Crystal record: Ge2PtS6 (C2/m)

This crystal was modelled from Sn2PtS6 (C2/m; itself made from SnS2 by substitution) by replacing Sn by Ge.

rVV10: plane-wave DFT (our DFT code), gave the structure
HSE06: hybrid DFT (VASP), at the rVV10 geometry
r2SCAN+rVV10: meta-GGA DFT (our DFT code), relaxed for itself
OFR2: meta-GGA DFT (VASP), at the rVV10 geometry

Computing times, on virtual CPUs of a shared AMD EPYC server
Method | k-points | One run
rVV10 (our DFT code) | 9×9×4 | 85 s on 1 CPU
r2SCAN+rVV10 (our DFT code) | 9×9×4 | 63 s on 1 CPU
OFR2 (VASP) | 9×9×4 | not given
HSE06 (VASP) | 5×5×2 | not given
One run is the wall time to compute the 9-atom cell from scratch, at fixed geometry with those k-points, plus any analysis of its bands, orbitals and charges, which differs between methods.

Spin-orbit coupling is left out of the properties listed below, though the crystal holds Pt. The formation energy's elemental references include the S8 molecule. OFR2 is an orbital-free form of r2SCAN, made for metals, which takes the density's Laplacian in place of the kinetic energy density. OFR2 typically makes a semiconductor's gap 1.0 eV too narrow. The geometry comes from the rVV10 functional, which tends to make lattice constants too large, by up to about 3%.

Monoclinic, C2/m (No. 12), with a = 12.728 Å, b = 3.544 Å, c = 8.316 Å, β = 104.6°
S 4i (0.5228, 0, 0.314), 4i (0.1392, 0, 0.030), 4i (0.1909, 0, 0.640)
Ge 4i (0.3303, 0, 0.165)
Pt 2c (0, 0, 1/2)

Ge has 6 S at 2.41 to 2.50 Å; Pt has 6 S at 2.42 Å.

At 0 K, rVV10 finds no imaginary vibration at the zone centre.

Property | Method and value
Band gap (eV) | rVV10 gives 0.76, HSE06 gives 1.48, r2SCAN+rVV10 gives 1.35, OFR2 gives 0.87
Formation energy (eV/atom) | rVV10 gives −0.404, r2SCAN+rVV10 gives −0.467
Volume per atom (Å³) | rVV10 gives 20.16, r2SCAN+rVV10 gives 19.71
Bulk modulus (GPa) | rVV10 gives 44, r2SCAN+rVV10 gives 43
Harmonic-mean electron mass (m_e) | r2SCAN+rVV10 gives 0.540, OFR2 gives 0.562
Harmonic-mean hole mass (m_e) | rVV10 gives 0.50, OFR2 gives 0.66
Shear modulus (GPa) | rVV10 gives 27, r2SCAN+rVV10 gives 29

In rVV10 the gap is indirect; the valence edge is mainly S p.